Computed properties of KRb4AuO2Te (P4/mmm)

This crystal was modelled from K5AuO2Te (P4/mmm) by replacing 80% of the K by Rb in an ordered pattern.

How was it computed?
The geometry is from HSE06 (our DFT code, 420 eV cutoff) under symmetry constraints. Values from r2SCAN (our DFT code) and the machine-learned potential MACE-MPA-0 follow a separate relaxation.

Computing times, on virtual CPUs of a shared AMD EPYC server
Method | k-points | One run
HSE06 (our DFT code) | 5×5×3 | 32 s on 4 CPUs
r2SCAN (our DFT code) | 5×5×3 | 34 s on 1 CPU
r2SCAN+rVV10 (VASP) | 5×5×3 | not given
OFR2 (VASP) | 5×5×3 | not given
MACE-MPA-0 | n/a | under 1 s on 1 CPU
One run is the wall time to compute the 9-atom cell from scratch, at fixed geometry with those k-points, plus any analysis of its bands, orbitals and charges, which differs between methods.

Spin-orbit coupling is left out of the properties listed below, though the crystal holds Te.

Where are the atoms?
data_KRb4AuO2Te
_symmetry_space_group_name_H-M 'P4/mmm'
_symmetry_Int_Tables_number 123
_cell_length_a 5.705
_cell_length_b 5.705
_cell_length_c 9.262
_cell_angle_alpha 90
_cell_angle_beta 90
_cell_angle_gamma 90
loop_
_atom_site_label
_atom_site_fract_x
_atom_site_fract_y
_atom_site_fract_z
O1 0 0 0.2841
K1 0 0 0
Rb1 0 0.5 0.2612
Te1 0.5 0.5 0
Au1 0 0 0.5

Rb has 2 O at 2.86 and 2 Te at 3.74 Å.

What does the calculation predict?
Property | Method and value
Band gap (eV) | HSE06 gives 2.35, r2SCAN gives 1.45
Formation energy (eV/atom) | HSE06 gives −1.038, r2SCAN gives −1.178, MACE-MPA-0 gives −1.094
Volume per atom (Å³) | HSE06 gives 33.50, r2SCAN gives 33.14, MACE-MPA-0 gives 33.62
Bulk modulus (GPa) | HSE06 gives 21, r2SCAN gives 23, MACE-MPA-0 gives 23
Harmonic-mean electron mass (m_e) | r2SCAN gives 0.900
Shear modulus (GPa) | HSE06 gives 10, r2SCAN gives 11, MACE-MPA-0 gives 11

In HSE06 the gap is indirect.

What is known of its stability?
At 0 K, PBEsol in our DFT code finds no imaginary vibration at the zone centre. Its HSE06 energy of mixing from K5AuO2Te and Rb5AuO2Te in the P4/mmm structure is +6 meV/atom.